Crystal record: Ba2Mn3Sb2O2 (I4/mmm)

The starting structure is Materials Project mp-18787.

We optimised the atoms and lattice with plane-wave PBEsol in VASP, keeping the symmetry. For comparison we relaxed it with the machine-learned potential PET-OMat-S.

Computing times, on virtual CPUs of a shared Intel Xeon server
Method | k-points | One run
PBEsol (VASP) | 7×7×7 | not given
PET-OMat-S | n/a | under 1 s on 1 CPU
PBEsol+DMFT (w2dynamics) | 8×8×8 | 15 min on 8 CPUs
One run is the wall time to compute the 9-atom cell from scratch, at fixed geometry with those k-points, plus any analysis of its bands, orbitals and charges, which differs between methods. DMFT's k-points and times are for primitive cells, which can have fewer atoms, and one run covers its bands and all the iterations of its loop.

A machine-learned potential finds that this structure, once disturbed, distorts and gains at least 8 meV per atom. The formation energy's elemental references include antiferromagnetic fcc Mn. The spins were started parallel, and another order may lie lower.

Property | PBEsol | PET-OMat-S
Formation energy (eV/atom) | −1.106 | n/a
Spin moment per atom (μB) | 0.91 | n/a
Volume per atom (Å³) | 19.37 | 23.65
Bulk modulus (GPa) | n/a | 50

It has no band gap in PBEsol, and the states at the Fermi level are mainly Mn d. Dynamical mean-field theory (PBEsol+DMFT in w2dynamics; U = 6.8 eV and J = 0.76 eV on Mn d; a static U of 8 eV on O p and 2 eV on Sb p) describes the paramagnet at 600 K. Such results depend on U and J, and some true Mott insulators stay metals. The paramagnet is a bad metal, in which d electrons of Mn scatter too strongly to form quasiparticles, so it has no mass enhancement. It has unscreened d moments of up to 4.6 μB.

The measured lattice constant c is 20.78 Å at 6 K (Zhang et al., 2019; one of 2 reports), while PBEsol gives 21.249 Å. The measured lattice constant a is 4.367 Å (quoted by Ozawa et al., 2008), while PBEsol gives 4.051 Å. The measured volume per atom is 22.02 Å³ (quoted by Ozawa et al., 2008), while PBEsol gives 19.37 Å³. The measured ordered moment of Mn is 3.617 μB at 6 K (Zhang et al., 2019; it includes the orbital moment), while PBEsol gives 3.79 μB.

At 0 K, PET-OMat-S finds it unstable, with imaginary vibration in a supercell of 36 atoms (down to 89i cm⁻¹).

The crystal is tetragonal (I4/mmm). Its primitive cell in JSON:
{"lattice_angstrom": [[0.0, -4.0511, 0.0], [-4.0511, 0.0, 0.0], [2.0255, -2.0255, -10.6246]], "species": ["O", "O", "Mn", "Mn", "Mn", "Sb", "Sb", "Ba", "Ba"], "fractional": [[0.5, 0.0, 0.0], [0.0, 0.5, 0.0], [0.0, 0.0, 0.0], [0.75, 0.75, 0.5], [0.25, 0.25, 0.5], [0.1756, 0.8244, 0.6489], [0.8244, 0.1756, 0.3511], [0.4145, 0.5855, 0.171], [0.5855, 0.4145, 0.829]]}